Relaxed structures: MgZn5S3Te3

One point defect at a time was put into MgZn5S3Te3: Zn-on-Te antisite (site 1 of 3); Zn-on-Te antisite (site 3 of 3). The perfect cell has 36 atoms. Its lattice was held, and the atoms relaxed.

MgZn5S3Te3 (P3m1), relaxed in r2SCAN (VASP):
{"group": "P3m1", "cell": {"a": 4.11, "c": 20.053}, "sites": [["Mg", "1b", "1/3", "2/3", 0.8265], ["S", "1a", 0, 0, 0.8615], ["S", "1b", "1/3", "2/3", 0.7042], ["S", "1c", "2/3", "1/3", 0.5552], ["Te", "1a", 0, 0, 0.3911], ["Te", "1b", "1/3", "2/3", 0.0288], ["Te", "1c", "2/3", "1/3", 0.2099], ["Zn", "1a", 0, 0, 0.5234], ["Zn", "1a", 0, 0, 0.9775], ["Zn", "1b", "1/3", "2/3", 0.1596], ["Zn", "1c", "2/3", "1/3", 0.3407], ["Zn", "1c", "2/3", "1/3", 0.6717]]}

A neutral Zn-on-Te antisite (site 1 of 3) in MgZn5S3Te3 (P3m1), 36-atom cell, relaxed in r2SCAN (VASP):
{"group": "P31m", "cell": {"a": 7.119, "c": 20.053}, "sites": [["Mg", "1a", 0, 0, 0.8231], ["Mg", "2b", "1/3", "2/3", 0.8233], ["S", "1a", 0, 0, 0.7022], ["S", "2b", "1/3", "2/3", 0.7025], ["S", "3c", 0, 0.3331, 0.8573], ["S", "3c", 0, 0.6663, 0.555], ["Te", "2b", "1/3", "2/3", 0.0279], ["Te", "3c", 0, 0.3307, 0.3927], ["Te", "3c", 0, 0.6669, 0.2132], ["Zn", "1a", 0, 0, 0.0468], ["Zn", "1a", 0, 0, 0.1613], ["Zn", "2b", "1/3", "2/3", 0.1639], ["Zn", "3c", 0, 0.3045, 0.9718], ["Zn", "3c", 0, 0.333, 0.5236], ["Zn", "3c", 0, 0.6628, 0.343], ["Zn", "3c", 0, 0.6667, 0.6705]]}

A neutral Zn-on-Te antisite (site 1 of 3) in MgZn5S3Te3 (P3m1), 36-atom cell, relaxed in PBEsol (VASP):
{"group": "P31m", "cell": {"a": 7.078, "c": 19.941}, "sites": [["Mg", "1a", 0, 0, 0.8229], ["Mg", "2b", "1/3", "2/3", 0.8235], ["S", "1a", 0, 0, 0.7012], ["S", "2b", "1/3", "2/3", 0.7018], ["S", "3c", 0, 0.3327, 0.8581], ["S", "3c", 0, 0.6661, 0.5545], ["Te", "2b", "1/3", "2/3", 0.028], ["Te", "3c", 0, 0.3302, 0.3925], ["Te", "3c", 0, 0.6659, 0.213], ["Zn", "1a", 0, 0, 0.0481], ["Zn", "1a", 0, 0, 0.1629], ["Zn", "2b", "1/3", "2/3", 0.1625], ["Zn", "3c", 0, 0.3017, 0.9729], ["Zn", "3c", 0, 0.3328, 0.5237], ["Zn", "3c", 0, 0.6623, 0.3427], ["Zn", "3c", 0, 0.6665, 0.6704]]}

A neutral Zn-on-Te antisite (site 3 of 3) in MgZn5S3Te3 (P3m1), 36-atom cell, spin-polarized, relaxed in r2SCAN (VASP):
{"group": "P31m", "cell": {"a": 7.119, "c": 20.053}, "sites": [["Mg", "3c", 0, 0.6668, 0.8262], ["S", "1a", 0, 0, 0.8615], ["S", "2b", "1/3", "2/3", 0.8614], ["S", "3c", 0, 0.3371, 0.5553], ["S", "3c", 0, 0.6675, 0.7042], ["Te", "2b", "1/3", "2/3", 0.39], ["Te", "3c", 0, 0.3332, 0.2095], ["Te", "3c", 0, 0.6665, 0.0285], ["Zn", "1a", 0, 0, 0.3991], ["Zn", "1a", 0, 0, 0.5234], ["Zn", "1a", 0, 0, 0.9772], ["Zn", "2b", "1/3", "2/3", 0.5238], ["Zn", "2b", "1/3", "2/3", 0.9773], ["Zn", "3c", 0, 0.3116, 0.3403], ["Zn", "3c", 0, 0.3343, 0.6716], ["Zn", "3c", 0, 0.6682, 0.159]]}

A neutral Zn-on-Te antisite (site 3 of 3) in MgZn5S3Te3 (P3m1), 36-atom cell, spin-polarized, relaxed in PBEsol (VASP):
{"group": "P31m", "cell": {"a": 7.078, "c": 19.941}, "sites": [["Mg", "3c", 0, 0.6671, 0.8259], ["S", "1a", 0, 0, 0.8619], ["S", "2b", "1/3", "2/3", 0.8615], ["S", "3c", 0, 0.3375, 0.5548], ["S", "3c", 0, 0.6679, 0.7032], ["Te", "2b", "1/3", "2/3", 0.3898], ["Te", "3c", 0, 0.3328, 0.2098], ["Te", "3c", 0, 0.6662, 0.0288], ["Zn", "1a", 0, 0, 0.4015], ["Zn", "1a", 0, 0, 0.5246], ["Zn", "1a", 0, 0, 0.9776], ["Zn", "2b", "1/3", "2/3", 0.5237], ["Zn", "2b", "1/3", "2/3", 0.9771], ["Zn", "3c", 0, 0.309, 0.3404], ["Zn", "3c", 0, 0.3349, 0.6714], ["Zn", "3c", 0, 0.6677, 0.159]]}
